Relaxed structures: Ga6As5Sb

In Ga6As5Sb, every Ga atom was replaced by Al or In. Each began in the structure of Ga6As5Sb, and the atoms and the lattice relaxed within its symmetry.

Ga6As5Sb (Cm), relaxed in WC (SIESTA):
{"group": "Cm", "cell": {"a": 21.13, "b": 4.073, "c": 6.704, "beta": 90.01}, "sites": [["As", "2a", 0.0588, 0.5, 0.8744], ["As", "2a", 0.1107, 0, 0.3754], ["As", "2a", 0.2201, 0, 0.8754], ["As", "2a", 0.2757, 0.5, 0.3756], ["As", "2a", 0.4463, 0, 0.3719], ["Ga", "2a", 0.0563, 0.5, 0.5029], ["Ga", "2a", 0.1113, 0, 0.0026], ["Ga", "2a", 0.2213, 0, 0.5034], ["Ga", "2a", 0.2719, 0.5, 0.0063], ["Ga", "2a", 0.3886, 0.5, 0.4793], ["Ga", "2a", 0.4509, 0, 0.0058], ["Sb", "2a", 0.3884, 0.5, 0.871]]}

Al6As5Sb (Cm), relaxed in WC (SIESTA):
{"group": "Cm", "cell": {"a": 21.18, "b": 4.08, "c": 6.704, "beta": 90.01}, "sites": [["Al", "2a", 0.0564, 0.5, 0.5028], ["Al", "2a", 0.1113, 0, 0.0029], ["Al", "2a", 0.2211, 0, 0.5035], ["Al", "2a", 0.2713, 0.5, 0.007], ["Al", "2a", 0.3887, 0.5, 0.4764], ["Al", "2a", 0.4513, 0, 0.0063], ["As", "2a", 0.0593, 0.5, 0.8742], ["As", "2a", 0.1107, 0, 0.3757], ["As", "2a", 0.22, 0, 0.8754], ["As", "2a", 0.2754, 0.5, 0.3765], ["As", "2a", 0.4466, 0, 0.373], ["Sb", "2a", 0.388, 0.5, 0.8704]]}

In6As5Sb (Cm), relaxed in PBEsol (VASP):
{"group": "Cm", "cell": {"a": 22.579, "b": 4.353, "c": 7.145, "beta": 90.01}, "sites": [["As", "2a", 0.0589, 0.5, 0.8745], ["As", "2a", 0.1107, 0, 0.376], ["As", "2a", 0.2203, 0, 0.8753], ["As", "2a", 0.2756, 0.5, 0.3762], ["As", "2a", 0.4463, 0, 0.3724], ["In", "2a", 0.0563, 0.5, 0.5027], ["In", "2a", 0.1113, 0, 0.0033], ["In", "2a", 0.2213, 0, 0.5031], ["In", "2a", 0.272, 0.5, 0.0061], ["In", "2a", 0.3886, 0.5, 0.479], ["In", "2a", 0.4506, 0, 0.0048], ["Sb", "2a", 0.3881, 0.5, 0.8706]]}

In6As5Sb (started in Cm), relaxed in WC (SIESTA):
12
Lattice="0.0001 -4.368 0 0.0011 0 7.173 -11.3309 2.1841 -0.0017" pbc="T T T"
As -6.339 -2.183 0.894
As -9.996 0 0.9
Sb -2.538 0 0.929
In -6.315 -2.183 3.563
In -10.053 0 3.565
In -2.523 0 3.736
As -8.82 -2.184 4.475
As -1.215 -2.184 4.501
As -5.083 0.001 4.474
In -8.809 -2.184 7.148
In -1.122 -2.184 7.139
In -5.164 0.001 7.128

Al6As5Sb (P1), held on the lattice of Ga6As5Sb, relaxed in PBEsol (VASP):
12
Lattice="-0.0009 -4.0518 0 -0.0014 -0.0001 6.665 -10.4933 2.0236 0.0022" pbc="T T T"
As -5.876 -2.027 0.833
As -9.245 -0.001 0.842
Sb -2.351 0 0.869
Al -5.856 -2.027 3.308
Al -9.31 -0.002 3.314
Al -2.339 -0.001 3.496
As -8.174 -2.028 4.163
As -1.122 -2.027 4.179
As -4.718 -0.002 4.156
Al -8.159 -2.028 6.646
Al -1.02 -2.026 6.62
Al -4.805 -0.001 6.617

Al6As5Sb (P1), held on the lattice of Ga6As5Sb, relaxed in WC (SIESTA):
12
Lattice="-0.0013 -4.0723 0.0001 -0.0029 -0.0002 6.7059 -10.5636 2.0327 0.0045" pbc="T T T"
As -5.918 -2.038 0.839
As -9.311 -0.002 0.849
Sb -2.367 0 0.872
Al -5.895 -2.039 3.331
Al -9.374 -0.003 3.337
Al -2.354 -0.001 3.511
As -8.227 -2.039 4.191
As -1.131 -2.037 4.206
As -4.747 -0.003 4.184
Al -8.217 -2.039 6.689
Al -1.033 -2.036 6.663
Al -4.835 -0.002 6.66
